Computed properties of K2SCl4I2 (I4/mmm)

K2SCl4I2 was built from Cs2TeCl4I2 (I4/mmm) by replacing Cs by K, then replacing Te by S.

Structure relaxed by r2SCAN in the program VASP. Also run on that structure: the hybrid HSE06 (VASP). Relaxed separately: PBEsol (VASP).

Computing times, on virtual CPUs of a shared Intel Xeon server
Method | k-points | One run
r2SCAN (VASP) | 6×6×6 | not given
r2SCAN (GPAW) | 6×6×6 | 5.3 min on 6 CPUs
PBEsol (VASP) | 6×6×6 | not given
HSE06 (VASP) | 6×6×6 | not given
One run is the wall time to compute the 9-atom cell from scratch, at fixed geometry with those k-points, plus any analysis of its bands, orbitals and charges, which differs between methods. HSE06 (VASP) takes its exact exchange from every second k-point along each axis.

A machine-learned potential finds that this structure, once disturbed, distorts and gains at least 14 meV per atom. Spin-orbit coupling is left out of the properties listed below, though the crystal holds I. The formation energy's elemental references include the I2 molecule and the S8 molecule.

The crystal is tetragonal (I4/mmm). Its primitive cell in extended XYZ format, in Å:
9
Lattice="-3.6766 3.6766 5.1049 3.6766 -3.6766 5.1049 3.6766 3.6766 -5.1049" pbc="T T T"
Cl 1.648 1.648 0
Cl 2.028 2.028 5.105
Cl 2.028 -2.028 5.105
Cl -2.028 2.028 5.105
S 0 0 0
I 0 0 2.718
I 0 0 7.492
K 0 3.677 2.552
K 3.677 0 2.552

S has 4 Cl at 2.33 and 2 I at 2.72 Å.

At 0 K, PBEsol finds a vibration that is very soft or unstable.

Property | r2SCAN | HSE06 | PBEsol
Band gap (eV) | 1.29 | 1.64 | 0.97
Formation energy (eV/atom) | −1.009 | n/a | −0.954
Volume per atom (Å³) | 30.67 | n/a | 29.30
Harmonic-mean electron mass (m_e) | 0.351 | n/a | n/a
Harmonic-mean hole mass (m_e) | 1.08 | n/a | n/a

In r2SCAN the gap is indirect; the valence edge is mainly I p and Cl p; the conduction edge is mainly S p and I p. LDA in the program GPAW disagrees on the harmonic-mean electron mass, giving 0.210 m_e. Local-orbital LDA in the program SIESTA has no result, as its relaxation didn't settle in 14 steps.